Relaxed structures: Mg2HfGeO6

A uniaxial stress strained Mg2HfGeO6 along [0001]. Positive strain is tensile. The atoms and the rest of the lattice relaxed, so that the only stress is the imposed one.

Mg2HfGeO6 (R3), +1.2% uniaxial strain along [0001], relaxed in HSE06 (VASP):
{"group": "R3", "cell": {"a": 5.112, "c": 13.984}, "sites": [["Ge", "3a", 0, 0, 0.6505], ["Hf", "3a", 0, 0, 0.3553], ["Mg", "3a", 0, 0, 0.1444], ["Mg", "3a", 0, 0, 0.8571], ["O", "9b", 0.0041, 0.3734, 0.9196], ["O", "9b", 0.0075, 0.7137, 0.7446]]}

Mg2HfGeO6 (R3), +1.2% uniaxial strain along [0001], relaxed in PBEsol (VASP):
{"group": "R3", "cell": {"a": 5.124, "c": 13.975}, "sites": [["Ge", "3a", 0, 0, 0.6499], ["Hf", "3a", 0, 0, 0.3561], ["Mg", "3a", 0, 0, 0.1447], ["Mg", "3a", 0, 0, 0.8573], ["O", "9b", 0.0065, 0.3746, 0.919], ["O", "9b", 0.0075, 0.7133, 0.745]]}

Mg2HfGeO6 (R3), +1.2% uniaxial strain along [0001], relaxed in r2SCAN (VASP):
{"group": "R3", "cell": {"a": 5.116, "c": 13.964}, "sites": [["Ge", "3a", 0, 0, 0.6502], ["Hf", "3a", 0, 0, 0.356], ["Mg", "3a", 0, 0, 0.1451], ["Mg", "3a", 0, 0, 0.8569], ["O", "9b", 0.0051, 0.3731, 0.9191], ["O", "9b", 0.0085, 0.7137, 0.7449]]}

Mg2HfGeO6 (R3), +2.4% uniaxial strain along [0001], relaxed in HSE06 (VASP):
{"group": "R3", "cell": {"a": 5.103, "c": 14.15}, "sites": [["Ge", "3a", 0, 0, 0.6508], ["Hf", "3a", 0, 0, 0.3545], ["Mg", "3a", 0, 0, 0.1446], ["Mg", "3a", 0, 0, 0.8565], ["O", "9b", 0.0037, 0.3727, 0.9201], ["O", "9b", 0.0069, 0.7129, 0.7445]]}

Mg2HfGeO6 (R3), +2.4% uniaxial strain along [0001], relaxed in PBEsol (VASP):
{"group": "R3", "cell": {"a": 5.114, "c": 14.141}, "sites": [["Ge", "3a", 0, 0, 0.6502], ["Hf", "3a", 0, 0, 0.3552], ["Mg", "3a", 0, 0, 0.145], ["Mg", "3a", 0, 0, 0.8567], ["O", "9b", 0.0062, 0.3738, 0.9195], ["O", "9b", 0.0068, 0.7125, 0.7449]]}

Mg2HfGeO6 (R3), +2.4% uniaxial strain along [0001], relaxed in r2SCAN (VASP):
{"group": "R3", "cell": {"a": 5.105, "c": 14.13}, "sites": [["Ge", "3a", 0, 0, 0.3495], ["Hf", "3a", 0, 0, 0.6449], ["Mg", "3a", 0, 0, 0.1437], ["Mg", "3a", 0, 0, 0.8547], ["O", "9b", 0.0391, 0.3382, 0.4138], ["O", "9b", 0.0463, 0.6745, 0.9219]]}

Mg2HfGeO6 (R3), +3.6% uniaxial strain along [0001], relaxed in HSE06 (VASP):
{"group": "R3", "cell": {"a": 5.093, "c": 14.316}, "sites": [["Ge", "3a", 0, 0, 0.3489], ["Hf", "3a", 0, 0, 0.6464], ["Mg", "3a", 0, 0, 0.144], ["Mg", "3a", 0, 0, 0.8553], ["O", "9b", 0.0386, 0.3367, 0.4128], ["O", "9b", 0.0455, 0.6729, 0.9223]]}

Mg2HfGeO6 (R3), +3.6% uniaxial strain along [0001], relaxed in PBEsol (VASP):
{"group": "R3", "cell": {"a": 5.103, "c": 14.307}, "sites": [["Ge", "3a", 0, 0, 0.6504], ["Hf", "3a", 0, 0, 0.3544], ["Mg", "3a", 0, 0, 0.1452], ["Mg", "3a", 0, 0, 0.8561], ["O", "9b", 0.0059, 0.3731, 0.9199], ["O", "9b", 0.0062, 0.7117, 0.7448]]}

Mg2HfGeO6 (R3), +3.6% uniaxial strain along [0001], relaxed in r2SCAN (VASP):
{"group": "R3", "cell": {"a": 5.095, "c": 14.295}, "sites": [["Ge", "3a", 0, 0, 0.3492], ["Hf", "3a", 0, 0, 0.6458], ["Mg", "3a", 0, 0, 0.1442], ["Mg", "3a", 0, 0, 0.8545], ["O", "9b", 0.0383, 0.3378, 0.4134], ["O", "9b", 0.0455, 0.6738, 0.922]]}

Mg2HfGeO6 (R3), +3.6% uniaxial strain along [0001], other dimensions held, relaxed in HSE06 (VASP):
{"group": "R3", "cell": {"a": 5.123, "c": 14.316}, "sites": [["Ge", "3a", 0, 0, 0.3488], ["Hf", "3a", 0, 0, 0.6465], ["Mg", "3a", 0, 0, 0.1438], ["Mg", "3a", 0, 0, 0.8562], ["O", "9b", 0.0391, 0.3365, 0.4125], ["O", "9b", 0.0451, 0.6715, 0.9224]]}

Mg2HfGeO6 (R3), +3.6% uniaxial strain along [0001], other dimensions held, relaxed in PBEsol (VASP):
{"group": "R3", "cell": {"a": 5.136, "c": 14.307}, "sites": [["Ge", "3a", 0, 0, 0.6505], ["Hf", "3a", 0, 0, 0.3542], ["Mg", "3a", 0, 0, 0.1443], ["Mg", "3a", 0, 0, 0.8563], ["O", "9b", 0.0046, 0.7112, 0.7447], ["O", "9b", 0.0057, 0.3737, 0.9201]]}

Mg2HfGeO6 (R3), +3.6% uniaxial strain along [0001], other dimensions held, relaxed in r2SCAN (VASP):
{"group": "R3", "cell": {"a": 5.127, "c": 14.295}, "sites": [["Ge", "3a", 0, 0, 0.6509], ["Hf", "3a", 0, 0, 0.3541], ["Mg", "3a", 0, 0, 0.1446], ["Mg", "3a", 0, 0, 0.856], ["O", "9b", 0.0044, 0.3722, 0.9202], ["O", "9b", 0.0057, 0.7117, 0.7446]]}
